Relaxed structures: SiGe

Biaxial strain was applied to SiGe in the (10-10) plane. Positive strain is tensile. The atoms and the rest of the lattice relaxed, so that the only stress is the imposed one.

SiGe (P-6m2), -1.5% biaxial strain in the (10-10) plane, relaxed in HSE06 (VASP):
{"group": "Amm2", "cell": {"a": 12.648, "b": 3.856, "c": 6.824}, "sites": [["Ge", "4c", 0.0967, 0, 0.3312], ["Ge", "4c", 0.3453, 0, 0.0001], ["Si", "4c", 0.1579, 0, 0.9999], ["Si", "4c", 0.4075, 0, 0.6688]]}

SiGe (P-6m2), -1.5% biaxial strain in the (10-10) plane, relaxed in PBEsol (GPAW):
{"group": "Amm2", "cell": {"a": 12.673, "b": 3.863, "c": 6.845}, "sites": [["Ge", "4c", 0.0966, 0, 0.3309], ["Ge", "4c", 0.3452, 0, 0.0001], ["Si", "4c", 0.1579, 0, 0.9999], ["Si", "4c", 0.4076, 0, 0.6691]]}

SiGe (P-6m2), -1.5% biaxial strain in the (10-10) plane, relaxed in r2SCAN (VASP):
{"group": "Amm2", "cell": {"a": 12.654, "b": 3.853, "c": 6.822}, "sites": [["Ge", "4c", 0.0966, 0, 0.3309], ["Ge", "4c", 0.345, 0, 0.0003], ["Si", "4c", 0.1579, 0, 0.9998], ["Si", "4c", 0.4075, 0, 0.6691]]}

SiGe (P-6m2), -0.75% biaxial strain in the (10-10) plane, relaxed in HSE06 (VASP):
{"group": "Amm2", "cell": {"a": 12.745, "b": 3.885, "c": 6.802}, "sites": [["Ge", "4c", 0.0965, 0, 0.3323], ["Ge", "4c", 0.3452, 0, 0], ["Si", "4c", 0.1581, 0, 0], ["Si", "4c", 0.4077, 0, 0.6677]]}

SiGe (P-6m2), -0.75% biaxial strain in the (10-10) plane, relaxed in PBEsol (GPAW):
{"group": "Amm2", "cell": {"a": 12.77, "b": 3.892, "c": 6.818}, "sites": [["Ge", "4c", 0.0964, 0, 0.3321], ["Ge", "4c", 0.3451, 0, 0.0001], ["Si", "4c", 0.1581, 0, 0.9999], ["Si", "4c", 0.4078, 0, 0.6679]]}

SiGe (P-6m2), -0.75% biaxial strain in the (10-10) plane, relaxed in r2SCAN (VASP):
{"group": "Amm2", "cell": {"a": 12.751, "b": 3.883, "c": 6.798}, "sites": [["Ge", "4c", 0.0964, 0, 0.332], ["Ge", "4c", 0.3449, 0, 0.0003], ["Si", "4c", 0.1581, 0, 0.9997], ["Si", "4c", 0.4077, 0, 0.668]]}

SiGe (P-6m2), +0.75% biaxial strain in the (10-10) plane, relaxed in HSE06 (VASP):
{"group": "Amm2", "cell": {"a": 12.937, "b": 3.944, "c": 6.758}, "sites": [["Ge", "4c", 0.0962, 0, 0.6656], ["Ge", "4c", 0.3449, 0, 0.0001], ["Si", "4c", 0.1585, 0, 0.9999], ["Si", "4c", 0.4081, 0, 0.3344]]}

SiGe (P-6m2), +0.75% biaxial strain in the (10-10) plane, relaxed in PBEsol (GPAW):
{"group": "Amm2", "cell": {"a": 12.963, "b": 3.951, "c": 6.768}, "sites": [["Ge", "4c", 0.0961, 0, 0.3345], ["Ge", "4c", 0.3448, 0, 0], ["Si", "4c", 0.1586, 0, 0], ["Si", "4c", 0.4082, 0, 0.6655]]}

SiGe (P-6m2), +0.75% biaxial strain in the (10-10) plane, relaxed in r2SCAN (VASP):
{"group": "Amm2", "cell": {"a": 12.944, "b": 3.941, "c": 6.755}, "sites": [["Ge", "4c", 0.0962, 0, 0.3346], ["Ge", "4c", 0.3447, 0, 0.9997], ["Si", "4c", 0.1585, 0, 0.0003], ["Si", "4c", 0.4081, 0, 0.6654]]}

SiGe (P-6m2), +1.5% biaxial strain in the (10-10) plane, relaxed in HSE06 (VASP):
{"group": "Amm2", "cell": {"a": 13.034, "b": 3.973, "c": 6.738}, "sites": [["Ge", "4c", 0.0961, 0, 0.6646], ["Ge", "4c", 0.3448, 0, 0.0001], ["Si", "4c", 0.1587, 0, 0.9999], ["Si", "4c", 0.4082, 0, 0.3354]]}

SiGe (P-6m2), +1.5% biaxial strain in the (10-10) plane, relaxed in PBEsol (GPAW):
{"group": "Amm2", "cell": {"a": 13.059, "b": 3.981, "c": 6.745}, "sites": [["Ge", "4c", 0.096, 0, 0.6644], ["Ge", "4c", 0.3447, 0, 0.0001], ["Si", "4c", 0.1588, 0, 0.9999], ["Si", "4c", 0.4084, 0, 0.3356]]}

SiGe (P-6m2), +1.5% biaxial strain in the (10-10) plane, relaxed in r2SCAN (VASP):
{"group": "Amm2", "cell": {"a": 13.04, "b": 3.971, "c": 6.735}, "sites": [["Ge", "4c", 0.0961, 0, 0.6644], ["Ge", "4c", 0.3446, 0, 0.0003], ["Si", "4c", 0.1587, 0, 0.9997], ["Si", "4c", 0.4083, 0, 0.3356]]}

SiGe (P-6m2), +1.5% biaxial strain in the (10-10) plane, other dimensions held, relaxed in HSE06 (VASP):
{"group": "Amm2", "cell": {"a": 13.034, "b": 3.973, "c": 6.781}, "sites": [["Ge", "4c", 0.0962, 0, 0.6652], ["Ge", "4c", 0.3449, 0, 0.0001], ["Si", "4c", 0.1586, 0, 0.9999], ["Si", "4c", 0.4082, 0, 0.3348]]}

SiGe (P-6m2), +1.5% biaxial strain in the (10-10) plane, other dimensions held, relaxed in PBEsol (GPAW):
{"group": "Amm2", "cell": {"a": 13.059, "b": 3.981, "c": 6.793}, "sites": [["Ge", "4c", 0.0961, 0, 0.6652], ["Ge", "4c", 0.3448, 0, 0], ["Si", "4c", 0.1587, 0, 0], ["Si", "4c", 0.4083, 0, 0.3348]]}

SiGe (P-6m2), +1.5% biaxial strain in the (10-10) plane, other dimensions held, relaxed in r2SCAN (VASP):
{"group": "Amm2", "cell": {"a": 13.04, "b": 3.971, "c": 6.776}, "sites": [["Ge", "4c", 0.0962, 0, 0.6649], ["Ge", "4c", 0.3447, 0, 0.0003], ["Si", "4c", 0.1587, 0, 0.9997], ["Si", "4c", 0.4082, 0, 0.335]]}
